Relaxed structures from a DFT study of Si on Te's site in MoTe2 (P63/mmc)

They can include metastable forms and reference structures, such as a clean host or a free molecule. Learned potentials proposed many of the starting structures, and made any amorphous part.

A periodic cell (Mo18SiTe35, charge -2), relaxed in r2SCAN+rVV10:
54
Lattice="10.6266 0 0 5.3133 9.2029 0 0 0 14.1809" pbc="T T T"
Te 1.77 1.024 1.765
Te 5.32 1.021 1.765
Te 8.863 1.025 1.765
Te 3.542 4.087 1.766
Te 7.091 4.084 1.765
Te 10.629 4.087 1.762
Te 5.316 7.164 1.764
Te 8.853 7.154 1.77
Te 12.404 7.156 1.765
Mo 3.542 2.033 3.562
Mo 7.086 2.033 3.564
Mo 10.626 2.042 3.566
Mo 5.313 5.111 3.551
Mo 8.858 5.101 3.564
Mo 12.392 5.106 3.563
Mo 7.079 8.182 3.565
Mo 10.628 8.173 3.559
Mo 14.165 8.18 3.563
Te 1.768 1.028 5.376
Te 5.318 1.014 5.363
Te 8.869 1.027 5.381
Te 3.551 4.089 5.352
Te 7.082 4.088 5.353
Te 10.632 4.077 5.375
Te 5.312 7.155 5.356
Te 8.861 7.157 5.356
Te 12.399 7.158 5.361
Te 3.497 2.037 8.819
Te 7.132 2.04 8.814
Te 5.309 5.108 8.802
Te 8.877 5.066 8.826
Te 12.371 5.068 8.822
Te 7.059 8.219 8.825
Te 10.629 8.177 8.808
Te 14.191 8.22 8.818
Si 10.618 2.035 9.023
Mo 5.324 1.023 10.598
Mo 1.711 1.065 10.617
Mo 8.923 1.061 10.618
Mo 10.63 4.017 10.62
Mo 3.559 4.096 10.599
Mo 7.072 4.096 10.6
Mo 5.315 7.143 10.602
Mo 8.863 7.159 10.594
Mo 12.402 7.161 10.598
Te 3.541 2.04 12.379
Te 7.086 2.044 12.386
Te 5.309 5.104 12.402
Te 8.851 5.101 12.382
Te 12.396 5.104 12.379
Te 7.078 8.181 12.378
Te 10.626 8.176 12.382
Te 14.171 8.178 12.386
Te 10.624 2.042 12.47

A periodic cell (Mo18SiTe35), relaxed in r2SCAN+rVV10:
54
Lattice="10.6266 0 0 5.3133 9.2029 0 0 0 14.1809" pbc="T T T"
Te 1.779 1.018 1.754
Te 5.317 1.02 1.76
Te 8.856 1.019 1.756
Te 3.549 4.091 1.766
Te 7.084 4.091 1.764
Te 10.63 4.093 1.755
Te 5.316 7.152 1.763
Te 8.861 7.157 1.763
Te 12.398 7.157 1.76
Mo 10.626 2.04 3.537
Mo 3.54 2.036 3.555
Mo 7.083 2.037 3.554
Mo 5.312 5.106 3.562
Mo 8.855 5.103 3.556
Mo 12.393 5.107 3.555
Mo 7.08 8.175 3.554
Mo 10.626 8.176 3.555
Mo 14.167 8.174 3.554
Te 1.765 1.026 5.341
Te 5.317 1.02 5.347
Te 8.87 1.026 5.34
Te 3.543 4.086 5.349
Te 10.631 4.078 5.344
Te 5.316 7.159 5.35
Te 8.861 7.157 5.345
Te 12.4 7.157 5.348
Te 7.09 4.085 5.35
Te 3.521 2.041 8.75
Te 7.102 2.034 8.749
Te 8.858 5.094 8.741
Te 12.389 5.092 8.748
Te 7.074 8.19 8.74
Te 14.171 8.197 8.746
Te 5.321 5.115 8.908
Te 10.617 8.171 8.905
Si 10.632 2.046 9.605
Mo 1.947 0.915 10.623
Mo 8.695 0.927 10.618
Mo 5.314 1.156 10.588
Mo 3.442 4.029 10.589
Mo 7.207 4.017 10.592
Mo 10.624 4.295 10.622
Mo 8.733 7.084 10.589
Mo 12.517 7.088 10.588
Mo 5.315 7.302 10.591
Te 10.63 2.044 12.26
Te 5.318 5.112 12.274
Te 10.618 8.17 12.266
Te 7.059 2.041 12.456
Te 3.568 2.053 12.454
Te 8.831 5.131 12.459
Te 12.422 5.126 12.454
Te 7.093 8.144 12.46
Te 14.155 8.153 12.455

A periodic cell (Mo18SiTe35, charge -1, atomic moments summing to 0.6 μB), relaxed in r2SCAN+rVV10:
54
Lattice="10.6266 0 0 5.3133 9.2029 0 0 0 14.1809" pbc="T T T"
Te 1.78 1.017 1.768
Te 5.32 1.019 1.774
Te 8.859 1.017 1.769
Te 3.546 4.086 1.776
Te 7.089 4.085 1.776
Te 10.633 4.09 1.767
Te 5.317 7.154 1.776
Te 8.86 7.153 1.775
Te 12.404 7.154 1.774
Mo 3.542 2.033 3.57
Mo 7.088 2.033 3.57
Mo 10.629 2.037 3.556
Mo 5.313 5.104 3.57
Mo 8.859 5.1 3.569
Mo 12.395 5.104 3.57
Mo 7.083 8.175 3.569
Mo 10.628 8.171 3.568
Mo 14.168 8.175 3.57
Te 1.767 1.024 5.366
Te 5.32 1.017 5.365
Te 8.874 1.026 5.369
Te 3.546 4.083 5.363
Te 7.092 4.084 5.363
Te 10.633 4.074 5.368
Te 5.318 7.156 5.363
Te 8.861 7.153 5.361
Te 12.403 7.154 5.365
Te 3.5 2.032 8.805
Te 7.107 2.032 8.803
Te 5.304 5.102 8.798
Te 8.858 5.072 8.805
Te 12.372 5.072 8.806
Te 7.056 8.194 8.806
Te 10.614 8.167 8.807
Te 14.175 8.197 8.803
Si 10.62 2.03 9.195
Mo 1.762 1.017 10.619
Mo 5.311 1.026 10.589
Mo 8.865 1.02 10.615
Mo 3.545 4.086 10.589
Mo 7.074 4.085 10.591
Mo 10.62 4.076 10.617
Mo 5.307 7.144 10.592
Mo 8.84 7.143 10.59
Mo 12.404 7.148 10.589
Te 3.545 2.041 12.389
Te 7.067 2.039 12.39
Te 10.619 2.033 12.417
Te 5.302 5.098 12.388
Te 8.832 5.103 12.391
Te 12.4 5.105 12.387
Te 7.072 8.153 12.391
Te 10.614 8.166 12.367
Te 14.16 8.158 12.391

A periodic cell (Mo38SiTe75, charge -2), relaxed in r2SCAN+rVV10:
114
Lattice="-12.3977 -9.2029 0 -14.1688 6.1353 0 -7.0844 0 -14.1809" pbc="T T T"
Te -17.716 -8.178 -12.433
Te -26.567 -5.109 -12.443
Te -23.018 -5.114 -12.434
Te -19.481 -5.117 -12.432
Te -15.943 -5.115 -12.433
Te -21.251 -2.051 -12.439
Te -17.71 -2.052 -12.44
Te -28.345 -2.043 -12.438
Te -24.796 -2.045 -12.445
Te -14.167 -2.045 -12.444
Te -10.618 -2.038 -12.439
Te -26.566 1.026 -12.442
Te -23.024 1.023 -12.445
Te -19.481 1.023 -12.445
Te -15.94 1.021 -12.44
Te -12.386 1.023 -12.437
Te -8.848 1.027 -12.434
Te -21.252 4.097 -12.434
Te -17.715 4.093 -12.438
Mo -19.481 -7.159 -10.63
Mo -15.946 -7.16 -10.636
Mo -28.34 -4.09 -10.643
Mo -24.795 -4.088 -10.646
Mo -21.248 -4.094 -10.635
Mo -17.714 -4.092 -10.636
Mo -14.166 -4.088 -10.645
Mo -26.567 -1.022 -10.647
Mo -23.025 -1.024 -10.647
Mo -19.479 -1.023 -10.646
Mo -15.939 -1.028 -10.644
Mo -12.396 -1.024 -10.644
Mo -8.852 -1.014 -10.635
Mo -24.791 2.046 -10.646
Mo -21.252 2.041 -10.646
Mo -17.714 2.046 -10.644
Mo -14.164 2.045 -10.648
Mo -10.617 2.043 -10.635
Mo -19.48 5.118 -10.635
Te -12.394 -5.111 -8.851
Te -15.937 1.023 -8.851
Te -14.167 4.09 -8.85
Te -17.715 -8.175 -8.823
Te -23.026 -5.11 -8.842
Te -19.481 -5.12 -8.823
Te -15.936 -5.11 -8.843
Te -28.337 -2.045 -8.845
Te -24.797 -2.044 -8.85
Te -21.252 -2.042 -8.846
Te -17.711 -2.044 -8.843
Te -14.166 -2.044 -8.846
Te -10.624 -2.043 -8.845
Te -23.022 1.021 -8.848
Te -19.481 1.02 -8.848
Te -12.395 1.021 -8.846
Te -8.844 1.029 -8.821
Te -21.25 4.087 -8.843
Te -17.708 4.09 -8.842
Te -12.413 -7.155 -5.359
Te -24.794 -4.093 -5.356
Te -14.174 -4.092 -5.361
Te -10.618 -4.081 -5.36
Te -23.024 -1.037 -5.359
Te -19.484 -1.037 -5.358
Te -15.942 -1.028 -5.36
Te -12.385 -1.014 -5.356
Te -21.254 2.049 -5.361
Te -17.719 2.054 -5.36
Te -14.158 2.052 -5.357
Te -15.952 5.123 -5.353
Te -16.01 -7.163 -5.337
Te -21.219 -4.147 -5.339
Te -17.75 -4.144 -5.336
Te -8.825 -0.962 -5.336
Te -5.344 -0.962 -5.336
Te -10.562 2.038 -5.332
Si -19.483 -7.165 -5.127
Mo -14.174 -8.176 -3.558
Mo -23.034 -5.106 -3.554
Mo -15.931 -5.105 -3.558
Mo -12.397 -5.106 -3.568
Mo -8.853 -5.118 -3.569
Mo -7.084 -2.057 -3.556
Mo -24.805 -2.043 -3.565
Mo -21.252 -2.049 -3.561
Mo -17.712 -2.042 -3.562
Mo -14.163 -2.045 -3.567
Mo -10.625 -2.043 -3.561
Mo -19.487 1.018 -3.567
Mo -15.939 1.027 -3.57
Mo -12.399 1.023 -3.557
Mo -17.713 4.094 -3.561
Mo -14.172 4.098 -3.561
Mo -19.483 -5.207 -3.53
Mo -8.779 1.064 -3.521
Mo -5.39 1.066 -3.522
Te -15.946 -7.146 -1.761
Te -12.403 -7.149 -1.77
Te -24.802 -4.086 -1.762
Te -21.254 -4.099 -1.764
Te -17.709 -4.095 -1.767
Te -14.163 -4.085 -1.766
Te -10.622 -4.092 -1.774
Te -7.084 -4.101 -1.766
Te -23.028 -1.028 -1.775
Te -19.483 -1.029 -1.77
Te -15.936 -1.021 -1.776
Te -12.394 -1.022 -1.769
Te -8.849 -1.027 -1.762
Te -5.321 -1.024 -1.763
Te -17.714 2.043 -1.776
Te -14.172 2.05 -1.77
Te -10.624 2.051 -1.76
Te -15.949 5.118 -1.767
Te -7.083 2.043 -1.651

A periodic cell (Mo38SiTe75, charge -1, atomic moments summing to 0.6 μB), relaxed in r2SCAN+rVV10:
114
Lattice="-12.3977 -9.2029 0 -14.1688 6.1353 0 -7.0844 0 -14.1809" pbc="T T T"
Te -17.709 -8.18 -12.439
Te -26.566 -5.111 -12.441
Te -23.019 -5.112 -12.435
Te -19.481 -5.111 -12.439
Te -15.942 -5.113 -12.434
Te -28.34 -2.043 -12.438
Te -24.796 -2.044 -12.44
Te -21.252 -2.046 -12.438
Te -17.71 -2.048 -12.438
Te -14.167 -2.045 -12.438
Te -10.621 -2.041 -12.437
Te -26.567 1.026 -12.439
Te -23.023 1.025 -12.44
Te -19.482 1.024 -12.441
Te -15.939 1.023 -12.439
Te -12.392 1.024 -12.436
Te -8.854 1.024 -12.439
Te -21.253 4.093 -12.435
Te -17.712 4.091 -12.438
Mo -19.479 -7.157 -10.644
Mo -15.942 -7.158 -10.636
Mo -28.336 -4.089 -10.642
Mo -24.793 -4.089 -10.642
Mo -21.247 -4.091 -10.635
Mo -17.713 -4.091 -10.635
Mo -14.167 -4.089 -10.639
Mo -26.566 -1.02 -10.642
Mo -23.023 -1.021 -10.642
Mo -19.48 -1.021 -10.641
Mo -15.938 -1.023 -10.641
Mo -12.395 -1.022 -10.64
Mo -8.852 -1.016 -10.635
Mo -24.792 2.047 -10.641
Mo -21.251 2.046 -10.64
Mo -17.71 2.047 -10.641
Mo -14.165 2.047 -10.642
Mo -10.618 2.046 -10.635
Mo -19.479 5.118 -10.636
Te -17.719 -8.174 -8.833
Te -23.023 -5.11 -8.841
Te -19.482 -5.123 -8.833
Te -15.939 -5.112 -8.84
Te -12.395 -5.111 -8.844
Te -28.338 -2.045 -8.843
Te -24.795 -2.044 -8.845
Te -21.253 -2.042 -8.842
Te -17.711 -2.045 -8.841
Te -14.168 -2.044 -8.842
Te -10.624 -2.043 -8.841
Te -23.022 1.023 -8.843
Te -19.48 1.022 -8.843
Te -15.938 1.024 -8.845
Te -12.395 1.023 -8.842
Te -8.844 1.03 -8.831
Te -21.251 4.092 -8.841
Te -17.709 4.091 -8.841
Te -14.168 4.091 -8.845
Te -15.998 -7.158 -5.369
Te -12.418 -7.16 -5.382
Te -24.806 -4.095 -5.377
Te -21.243 -4.138 -5.369
Te -17.742 -4.137 -5.369
Te -14.177 -4.092 -5.379
Te -10.627 -4.087 -5.38
Te -23.031 -1.037 -5.381
Te -19.491 -1.045 -5.374
Te -15.951 -1.032 -5.381
Te -12.39 -1.017 -5.375
Te -8.837 -0.986 -5.367
Te -5.349 -0.986 -5.368
Te -21.261 2.041 -5.375
Te -17.729 2.046 -5.38
Te -14.173 2.046 -5.382
Te -10.588 2.043 -5.367
Te -15.967 5.118 -5.373
Si -19.493 -7.165 -4.959
Mo -14.189 -8.172 -3.58
Mo -23.042 -5.114 -3.577
Mo -15.944 -5.113 -3.579
Mo -12.404 -5.114 -3.587
Mo -8.864 -5.123 -3.585
Mo -21.269 -2.065 -3.581
Mo -17.715 -2.062 -3.582
Mo -7.094 -2.056 -3.575
Mo -24.812 -2.047 -3.587
Mo -14.172 -2.045 -3.588
Mo -10.621 -2.048 -3.581
Mo -19.493 1.009 -3.584
Mo -15.951 1.02 -3.589
Mo -12.403 1.031 -3.582
Mo -17.737 4.086 -3.58
Mo -14.188 4.091 -3.586
Mo -19.493 -5.126 -3.543
Mo -8.861 1.021 -3.54
Mo -5.33 1.022 -3.541
Te -12.409 -7.157 -1.789
Te -15.939 -7.146 -1.764
Te -24.815 -4.09 -1.787
Te -21.279 -4.093 -1.766
Te -17.702 -4.09 -1.768
Te -14.17 -4.087 -1.789
Te -10.632 -4.095 -1.79
Te -7.092 -4.104 -1.784
Te -23.036 -1.031 -1.79
Te -19.49 -1.04 -1.791
Te -15.944 -1.025 -1.793
Te -12.397 -1.02 -1.794
Te -8.859 -1.044 -1.764
Te -5.327 -1.043 -1.765
Te -17.722 2.037 -1.79
Te -14.183 2.046 -1.792
Te -10.651 2.053 -1.764
Te -15.962 5.115 -1.792
Te -7.094 2.04 -1.739

A periodic cell (Mo38SiTe75), relaxed in r2SCAN+rVV10:
114
Lattice="-12.3977 -9.2029 0 -14.1688 6.1353 0 -7.0844 0 -14.1809" pbc="T T T"
Te -17.707 -8.181 -12.472
Te -26.568 -5.114 -12.473
Te -23.022 -5.112 -12.464
Te -19.482 -5.11 -12.471
Te -15.94 -5.114 -12.463
Te -28.339 -2.041 -12.466
Te -24.797 -2.041 -12.466
Te -21.253 -2.046 -12.469
Te -17.713 -2.05 -12.465
Te -14.168 -2.05 -12.467
Te -10.622 -2.045 -12.467
Te -26.568 1.023 -12.467
Te -23.024 1.023 -12.466
Te -19.487 1.021 -12.469
Te -15.938 1.022 -12.471
Te -12.398 1.024 -12.469
Te -8.856 1.019 -12.47
Te -21.254 4.092 -12.466
Te -17.714 4.091 -12.467
Mo -19.481 -7.159 -10.683
Mo -15.943 -7.161 -10.666
Mo -28.336 -4.091 -10.674
Mo -24.798 -4.091 -10.674
Mo -21.249 -4.092 -10.667
Mo -17.714 -4.095 -10.666
Mo -14.168 -4.092 -10.667
Mo -26.568 -1.021 -10.668
Mo -23.024 -1.024 -10.67
Mo -19.484 -1.023 -10.671
Mo -15.939 -1.024 -10.673
Mo -12.398 -1.024 -10.673
Mo -8.853 -1.02 -10.666
Mo -24.796 2.044 -10.67
Mo -21.253 2.046 -10.669
Mo -17.712 2.042 -10.675
Mo -14.169 2.046 -10.671
Mo -10.622 2.042 -10.67
Mo -19.484 5.116 -10.669
Te -17.721 -8.176 -8.871
Te -23.025 -5.112 -8.877
Te -19.482 -5.127 -8.871
Te -15.941 -5.115 -8.871
Te -12.397 -5.112 -8.871
Te -28.339 -2.048 -8.873
Te -24.796 -2.047 -8.874
Te -21.253 -2.044 -8.873
Te -17.711 -2.045 -8.876
Te -14.167 -2.044 -8.873
Te -10.626 -2.043 -8.875
Te -23.023 1.023 -8.874
Te -19.481 1.022 -8.874
Te -15.941 1.022 -8.877
Te -12.396 1.022 -8.876
Te -8.844 1.03 -8.872
Te -21.252 4.092 -8.871
Te -17.71 4.089 -8.879
Te -14.17 4.092 -8.874
Te -15.973 -7.151 -5.41
Te -12.409 -7.152 -5.414
Te -24.794 -4.09 -5.38
Te -21.258 -4.101 -5.409
Te -17.73 -4.099 -5.412
Te -14.194 -4.091 -5.383
Te -10.642 -4.085 -5.416
Te -23.037 -1.012 -5.411
Te -19.493 -1.032 -5.384
Te -15.947 -1.015 -5.414
Te -12.397 -1.005 -5.383
Te -8.861 -1.003 -5.411
Te -5.336 -1.004 -5.41
Te -17.728 2.048 -5.413
Te -21.267 2.067 -5.384
Te -14.186 2.058 -5.415
Te -10.623 2.054 -5.409
Te -15.967 5.13 -5.384
Si -7.099 2.053 -4.59
Mo -14.178 -8.136 -3.601
Mo -23.003 -5.126 -3.592
Mo -15.987 -5.126 -3.595
Mo -12.398 -5.117 -3.609
Mo -8.882 -5.107 -3.609
Mo -19.493 -4.953 -3.555
Mo -21.299 -2.054 -3.601
Mo -17.691 -2.053 -3.604
Mo -10.611 -2.06 -3.604
Mo -24.805 -2.022 -3.608
Mo -14.189 -2.025 -3.609
Mo -7.099 -1.997 -3.594
Mo -19.484 1.03 -3.609
Mo -15.953 1.031 -3.613
Mo -9.004 0.951 -3.555
Mo -5.195 0.953 -3.554
Mo -12.415 1.071 -3.603
Mo -17.753 4.076 -3.603
Mo -14.19 4.086 -3.608
Te -7.101 2.051 -1.879
Te -15.909 -7.141 -1.754
Te -12.399 -7.149 -1.801
Te -24.808 -4.084 -1.825
Te -14.182 -4.083 -1.826
Te -10.645 -4.093 -1.801
Te -7.097 -4.082 -1.824
Te -21.295 -4.049 -1.753
Te -17.69 -4.05 -1.754
Te -8.885 -1.064 -1.754
Te -5.312 -1.062 -1.754
Te -23.041 -1.004 -1.805
Te -19.493 -1.026 -1.83
Te -15.941 -1.005 -1.806
Te -12.401 -1.008 -1.828
Te -17.721 2.038 -1.806
Te -14.198 2.057 -1.803
Te -10.687 2.059 -1.753
Te -15.963 5.125 -1.827

A periodic cell (Mo18SiTe35), relaxed in HSE06:
54
Lattice="10.6266 0 0 5.3133 9.2029 0 0 0 14.1809" pbc="T T T"
Te 1.778 1.018 1.776
Te 5.316 1.019 1.781
Te 8.855 1.018 1.777
Te 3.548 4.09 1.787
Te 7.083 4.09 1.786
Te 10.629 4.093 1.777
Te 5.315 7.152 1.785
Te 8.86 7.157 1.785
Te 12.398 7.157 1.782
Mo 10.627 2.04 3.537
Mo 3.541 2.037 3.555
Mo 7.083 2.038 3.554
Mo 5.312 5.107 3.562
Mo 8.855 5.104 3.555
Mo 12.394 5.107 3.555
Mo 7.081 8.176 3.554
Mo 10.627 8.176 3.555
Mo 14.167 8.175 3.554
Te 1.764 1.026 5.319
Te 5.316 1.019 5.326
Te 8.869 1.025 5.319
Te 3.542 4.086 5.328
Te 7.089 4.084 5.329
Te 10.63 4.078 5.322
Te 5.315 7.158 5.328
Te 8.86 7.157 5.323
Te 12.399 7.156 5.326
Te 3.522 2.042 8.771
Te 7.103 2.034 8.77
Te 8.859 5.094 8.762
Te 12.39 5.092 8.77
Te 7.075 8.19 8.762
Te 14.172 8.198 8.768
Te 5.322 5.116 8.93
Te 10.618 8.172 8.927
Si 10.633 2.047 9.626
Mo 1.946 0.914 10.623
Mo 8.695 0.927 10.618
Mo 5.313 1.156 10.588
Mo 3.441 4.029 10.589
Mo 7.207 4.017 10.592
Mo 10.623 4.294 10.622
Mo 8.733 7.084 10.589
Mo 12.517 7.088 10.588
Mo 5.314 7.301 10.591
Te 10.63 2.044 12.239
Te 10.619 8.171 12.245
Te 5.318 5.113 12.252
Te 7.06 2.042 12.434
Te 3.569 2.053 12.432
Te 8.832 5.132 12.437
Te 12.423 5.127 12.432
Te 7.094 8.144 12.438
Te 14.156 8.154 12.433

A periodic cell (Mo18SiTe35, charge -1, net moment 1 μB), relaxed in HSE06:
54
Lattice="10.6266 0 0 5.3133 9.2029 0 0 0 14.1809" pbc="T T T"
Te 1.78 1.016 1.789
Te 5.319 1.018 1.796
Te 8.858 1.017 1.79
Te 3.546 4.085 1.798
Te 7.088 4.084 1.797
Te 10.632 4.089 1.789
Te 5.316 7.154 1.797
Te 8.859 7.152 1.797
Te 12.403 7.154 1.796
Mo 3.542 2.033 3.57
Mo 7.088 2.034 3.57
Mo 10.629 2.038 3.556
Mo 5.314 5.104 3.57
Mo 8.859 5.101 3.569
Mo 12.395 5.104 3.57
Mo 7.084 8.175 3.569
Mo 10.629 8.172 3.568
Mo 14.169 8.176 3.571
Te 1.766 1.024 5.345
Te 5.319 1.016 5.343
Te 8.873 1.025 5.347
Te 3.545 4.083 5.341
Te 7.091 4.083 5.341
Te 10.632 4.073 5.346
Te 5.317 7.155 5.342
Te 8.86 7.152 5.34
Te 12.402 7.154 5.343
Te 3.501 2.033 8.826
Te 7.108 2.033 8.825
Te 5.304 5.103 8.82
Te 8.86 5.072 8.827
Te 12.373 5.073 8.828
Te 7.057 8.195 8.828
Te 10.614 8.167 8.829
Te 14.176 8.198 8.824
Si 10.621 2.031 9.217
Mo 1.761 1.016 10.619
Mo 5.31 1.025 10.589
Mo 8.864 1.02 10.615
Mo 3.544 4.085 10.589
Mo 7.073 4.085 10.591
Mo 10.619 4.075 10.617
Mo 5.306 7.144 10.592
Mo 8.839 7.143 10.59
Mo 12.404 7.148 10.589
Te 10.615 8.167 12.345
Te 3.546 2.041 12.368
Te 7.067 2.04 12.368
Te 10.62 2.034 12.395
Te 5.303 5.099 12.366
Te 8.834 5.104 12.369
Te 12.401 5.106 12.366
Te 7.072 8.153 12.37
Te 14.161 8.159 12.369

A periodic cell (Mo18SiTe35, charge -2), relaxed in HSE06:
54
Lattice="10.6266 0 0 5.3133 9.2029 0 0 0 14.1809" pbc="T T T"
Te 1.769 1.023 1.787
Te 5.319 1.021 1.787
Te 8.862 1.024 1.787
Te 3.541 4.086 1.787
Te 7.091 4.083 1.787
Te 10.629 4.086 1.784
Te 5.315 7.163 1.786
Te 8.852 7.154 1.792
Te 12.404 7.155 1.787
Mo 3.543 2.033 3.562
Mo 7.086 2.034 3.564
Mo 10.627 2.042 3.566
Mo 5.313 5.112 3.551
Mo 8.858 5.101 3.564
Mo 12.393 5.107 3.563
Mo 7.079 8.182 3.565
Mo 10.628 8.173 3.559
Mo 14.166 8.18 3.563
Te 5.317 1.013 5.341
Te 3.55 4.088 5.33
Te 7.082 4.087 5.332
Te 5.312 7.154 5.334
Te 8.86 7.156 5.335
Te 12.398 7.157 5.339
Te 1.767 1.027 5.355
Te 8.868 1.026 5.359
Te 10.631 4.077 5.354
Te 3.498 2.038 8.84
Te 7.133 2.041 8.836
Te 5.31 5.109 8.824
Te 8.878 5.066 8.847
Te 12.372 5.069 8.844
Te 7.06 8.22 8.847
Te 10.63 8.177 8.83
Te 14.192 8.221 8.84
Si 10.619 2.036 9.044
Mo 5.323 1.022 10.598
Mo 1.71 1.064 10.617
Mo 8.922 1.06 10.618
Mo 10.629 4.017 10.62
Mo 3.558 4.095 10.598
Mo 7.072 4.095 10.6
Mo 5.315 7.142 10.602
Mo 8.863 7.159 10.594
Mo 12.402 7.161 10.598
Te 3.542 2.04 12.357
Te 7.087 2.044 12.364
Te 10.625 2.042 12.448
Te 5.31 5.105 12.38
Te 8.852 5.102 12.36
Te 12.397 5.105 12.358
Te 7.078 8.182 12.357
Te 10.628 8.177 12.36
Te 14.172 8.178 12.364

A periodic cell (Mo18SiTe35), relaxed in DD-RSH-CAM:
54
Lattice="10.6266 0 0 5.3133 9.2029 0 0 0 14.1809" pbc="T T T"
Te 1.778 1.018 1.772
Te 5.316 1.019 1.777
Te 8.855 1.019 1.773
Te 3.548 4.09 1.783
Te 7.083 4.091 1.782
Te 10.629 4.093 1.773
Te 5.315 7.152 1.781
Te 8.86 7.157 1.781
Te 12.398 7.157 1.778
Mo 10.627 2.04 3.537
Mo 3.541 2.037 3.555
Mo 7.083 2.038 3.554
Mo 5.312 5.106 3.562
Mo 8.855 5.104 3.555
Mo 12.394 5.107 3.555
Mo 7.081 8.176 3.554
Mo 10.627 8.176 3.555
Mo 14.167 8.174 3.554
Te 1.764 1.026 5.324
Te 5.317 1.019 5.33
Te 8.869 1.026 5.323
Te 3.542 4.086 5.332
Te 7.089 4.084 5.333
Te 10.63 4.078 5.326
Te 5.316 7.158 5.332
Te 8.86 7.157 5.327
Te 12.4 7.157 5.33
Te 3.521 2.041 8.767
Te 7.103 2.034 8.766
Te 8.858 5.094 8.758
Te 12.389 5.092 8.766
Te 7.074 8.19 8.758
Te 14.172 8.197 8.764
Te 5.322 5.116 8.926
Te 10.618 8.171 8.923
Si 10.633 2.046 9.622
Mo 1.947 0.914 10.623
Mo 8.695 0.927 10.618
Mo 5.313 1.156 10.588
Mo 3.441 4.029 10.589
Mo 7.207 4.017 10.592
Mo 10.623 4.294 10.622
Mo 8.733 7.084 10.589
Mo 12.517 7.088 10.588
Mo 5.314 7.302 10.591
Te 10.63 2.044 12.242
Te 10.619 8.171 12.248
Te 5.318 5.113 12.257
Te 7.06 2.042 12.438
Te 3.568 2.053 12.436
Te 8.832 5.131 12.441
Te 12.423 5.127 12.436
Te 7.094 8.144 12.442
Te 14.156 8.153 12.437

A periodic cell (Mo18SiTe35, charge -1, net moment 1 μB), relaxed in DD-RSH-CAM:
54
Lattice="10.6266 0 0 5.3133 9.2029 0 0 0 14.1809" pbc="T T T"
Te 1.78 1.016 1.785
Te 5.32 1.018 1.792
Te 8.858 1.017 1.786
Te 3.546 4.086 1.794
Te 7.089 4.085 1.793
Te 10.632 4.09 1.785
Te 5.316 7.154 1.793
Te 8.86 7.153 1.793
Te 12.404 7.154 1.792
Mo 3.542 2.033 3.57
Mo 7.088 2.034 3.57
Mo 10.629 2.038 3.556
Mo 5.314 5.104 3.57
Mo 8.859 5.101 3.569
Mo 12.395 5.104 3.57
Mo 7.083 8.175 3.569
Mo 10.629 8.172 3.568
Mo 14.169 8.176 3.57
Te 1.766 1.024 5.348
Te 5.319 1.016 5.347
Te 3.545 4.083 5.345
Te 7.091 4.083 5.346
Te 10.632 4.073 5.35
Te 5.317 7.156 5.346
Te 8.86 7.153 5.344
Te 12.402 7.154 5.347
Te 8.874 1.025 5.351
Te 3.501 2.032 8.822
Te 7.108 2.033 8.821
Te 5.304 5.102 8.816
Te 8.859 5.072 8.823
Te 12.372 5.073 8.823
Te 7.057 8.195 8.824
Te 10.614 8.167 8.825
Te 14.176 8.198 8.82
Si 10.621 2.03 9.213
Mo 1.761 1.016 10.619
Mo 5.31 1.025 10.589
Mo 8.864 1.02 10.615
Mo 3.544 4.085 10.589
Mo 7.073 4.085 10.591
Mo 10.619 4.075 10.617
Mo 5.306 7.144 10.592
Mo 8.839 7.143 10.59
Mo 12.404 7.148 10.589
Te 10.615 8.166 12.35
Te 3.546 2.041 12.372
Te 7.067 2.039 12.372
Te 10.62 2.034 12.399
Te 5.303 5.099 12.37
Te 8.833 5.103 12.373
Te 12.401 5.106 12.37
Te 7.072 8.153 12.373
Te 14.16 8.159 12.373

A periodic cell (Mo18SiTe35, charge -2), relaxed in DD-RSH-CAM:
54
Lattice="10.6266 0 0 5.3133 9.2029 0 0 0 14.1809" pbc="T T T"
Te 1.77 1.023 1.783
Te 5.319 1.021 1.783
Te 8.863 1.024 1.783
Te 3.542 4.086 1.783
Te 7.091 4.083 1.783
Te 10.629 4.086 1.78
Te 5.315 7.164 1.782
Te 8.852 7.154 1.788
Te 12.404 7.155 1.783
Mo 3.542 2.033 3.562
Mo 7.086 2.034 3.564
Mo 10.627 2.042 3.566
Mo 5.313 5.112 3.551
Mo 8.858 5.101 3.564
Mo 12.393 5.106 3.563
Mo 7.079 8.182 3.565
Mo 10.628 8.173 3.559
Mo 14.166 8.18 3.563
Te 5.318 1.014 5.345
Te 3.55 4.088 5.334
Te 7.082 4.087 5.336
Te 5.312 7.154 5.338
Te 8.86 7.157 5.339
Te 12.398 7.158 5.343
Te 1.767 1.028 5.359
Te 8.868 1.027 5.363
Te 10.632 4.077 5.358
Te 3.498 2.038 8.836
Te 7.133 2.041 8.832
Te 5.31 5.109 8.82
Te 8.878 5.066 8.843
Te 12.372 5.069 8.84
Te 7.06 8.219 8.843
Te 10.63 8.177 8.826
Te 14.191 8.221 8.836
Si 10.618 2.035 9.041
Mo 5.323 1.022 10.598
Mo 1.71 1.064 10.617
Mo 8.922 1.06 10.618
Mo 10.629 4.017 10.62
Mo 3.559 4.096 10.599
Mo 7.072 4.095 10.6
Mo 5.315 7.142 10.602
Mo 8.863 7.159 10.594
Mo 12.402 7.161 10.598
Te 3.541 2.04 12.362
Te 7.087 2.044 12.368
Te 5.309 5.105 12.384
Te 8.852 5.102 12.364
Te 12.397 5.104 12.362
Te 7.078 8.181 12.361
Te 10.627 8.176 12.364
Te 14.172 8.178 12.368
Te 10.625 2.042 12.452
